Sc3InAl2N6 (P4mm)

The starting structure is that of ScN (Fm-3m), with 1/6 of the Sc replaced by In and 1/3 of the Sc replaced by Al in one ordered arrangement.

PBE: plane-wave DFT (our DFT code), gave the structure
PBE0: hybrid DFT (our DFT code), at the PBE geometry
PET-MAD-S 1.6: machine-learned potential, relaxed for itself
rSCAN: meta-GGA DFT (VASP), at the PBE geometry

Computing times, on virtual CPUs of a shared Intel Xeon (Granite Rapids) server
Method | k-points | One run
PBE (our DFT code) | 8×8×2 | 39 s on 1 CPU
rSCAN (VASP) | 8×8×2 | not given
PBE0 (our DFT code) | 4×4×1 | 51 s on 1 CPU
PET-MAD-S 1.6 | n/a | under 1 s on 1 CPU
One run is the wall time to compute the 12-atom cell from scratch, at fixed geometry with those k-points, plus any analysis of its bands, orbitals and charges, which differs between methods.

The crystal is tetragonal (P4mm). Its primitive cell in POSCAR format:
Sc3InAl2N6
1.0
-3.1533 0 0
0 -3.1533 0
0 0 13.171
N Al Sc In
6 2 3 1
Direct
0 0 0.1707
0.5 0.5 0.3286
0 0 0.4879
0.5 0.5 0.6815
0 0 0.8352
0.5 0.5 0.992
0 0 0.3285
0.5 0.5 0.8369
0 0 0.9965
0.5 0.5 0.1691
0 0 0.6758
0.5 0.5 0.4973

Sc has 6 N at 2.10 to 2.48 Å; Al has 6 N at 2.04 to 2.23 Å; In has 6 N at 2.22 to 2.43 Å.

At 0 K, PBE finds it unstable, with imaginary vibration at the zone centre (down to 97i cm⁻¹).

Property | Method and value
Band gap (eV) | PBE gives 0.45, PBE0 gives 2.22, rSCAN gives 0.83
Formation energy (eV/atom) | PBE gives −1.151, PET-MAD-S 1.6 gives −1.465
Volume per atom (Å³) | PBE gives 10.91, PET-MAD-S 1.6 gives 10.63
Harmonic-mean electron mass (m_e) | PBE gives 0.253, rSCAN gives 0.294
Highest TO phonon at Γ (cm⁻¹) | PBE gives 786, PET-MAD-S 1.6 gives 814

In PBE the gap is nearly direct; the valence edge is mainly N p; the conduction edge is mainly Sc d.